Relaxed structures: Sn

Films of Sn with (100) faces were cut to different thicknesses. Each has the bulk's composition, and bare surfaces. The in-plane lattice was held at the bulk's, and all atoms relaxed.

The (100) surface of Sn (I4/mmm), 6.0 Å film, relaxed in PBEsol (VASP):
3
Lattice="3.9761 0 0 0 3.33 0 0 0 16.9704" pbc="T T F"
Sn 0.994 0.831 6.763
Sn 2.982 2.496 8.485
Sn 0.994 0.831 10.208

The (100) surface of Sn (I4/mmm), 7.9 Å film, relaxed in PBEsol (VASP):
4
Lattice="3.9761 0 0 0 3.33 0 0 0 18.9556" pbc="T T F"
Sn 0.994 0.825 6.529
Sn 2.982 2.493 8.402
Sn 0.994 0.837 10.553
Sn 2.982 2.505 12.427

The (100) surface of Sn (I4/mmm), 9.9 Å film, relaxed in PBEsol (VASP):
5
Lattice="3.9761 0 0 0 3.33 0 0 0 20.9409" pbc="T T F"
Sn 0.994 0.831 6.633
Sn 2.982 2.497 8.432
Sn 0.994 0.83 10.47
Sn 2.982 2.497 12.509
Sn 0.994 0.831 14.308

The (100) surface of Sn (I4/mmm), 11.9 Å film, relaxed in PBEsol (VASP):
6
Lattice="3.9761 0 0 0 3.33 0 0 0 22.9261" pbc="T T F"
Sn 0.994 0.739 6.624
Sn 2.982 2.45 8.445
Sn 0.994 0.721 10.415
Sn 2.982 2.609 12.511
Sn 0.994 0.88 14.481
Sn 2.982 2.591 16.302
